Crystal record: VNbS4 (I-4m2)

VNbS4 was built from VNbO4 (P2/m; itself made from VO2 by substitution) by replacing O by S, then relaxing it anew from a structure of space group I-4m2.

Method
Quantum ESPRESSO relaxed the cell in PBEsol, with GBRV 1.5 ultrasoft PBEsol pseudopotentials, cutoffs of 40 Ry for the orbitals and 320 Ry for the density, and Gaussian smearing of 0.1 eV. A copy was also relaxed with the machine-learned potential PET-OMat-S.

Computing times, on virtual CPUs of a shared server
Method | k-points | One run
PBEsol (Quantum ESPRESSO) | 9×9×9 | 98 s on 2 CPUs
PET-OMat-S | n/a | under 1 s on 1 CPU
One run is the wall time to compute the 6-atom cell from scratch, at fixed geometry with those k-points, plus any analysis of its bands, orbitals and charges, which differs between methods.

The cell's proportions changed by 28% as it relaxed. A machine-learned potential finds that this structure, once disturbed, distorts and gains at least 44 meV per atom. The density of states is a broadened average over interpolated bands, and can be 20% or more from the value at the Fermi level itself. The formation energy's elemental references include the S8 molecule.

Structure
The crystal is tetragonal (I-4m2). Its primitive cell in POSCAR format:
VNbS4
1.0
0 -4.7343 0
-4.7343 0 0
2.3671 -2.3671 -4.6492
S V Nb
4 1 1
Direct
0.7435 0.2565 0.513
0.5134 0.9866 0.9731
0.2565 0.7435 0.487
0.9866 0.5134 0.0269
0 0 0
0.25 0.25 0.5

Stability
At 0 K, PET-OMat-S finds it unstable, with imaginary vibration at the zone centre (down to 72i cm⁻¹). In PBEsol another structure, of space group P2/m, lies 94 meV/atom lower.

Properties
Formation energy (eV/atom): PBEsol gives −0.825, PET-OMat-S gives −0.694
Volume per atom (Å³): PBEsol gives 17.37, PET-OMat-S gives 18.97
Density of states at E_F (states/eV per atom): PBEsol gives 0.49

It has no band gap in PBEsol, and the states at the Fermi level are mainly V d and S p.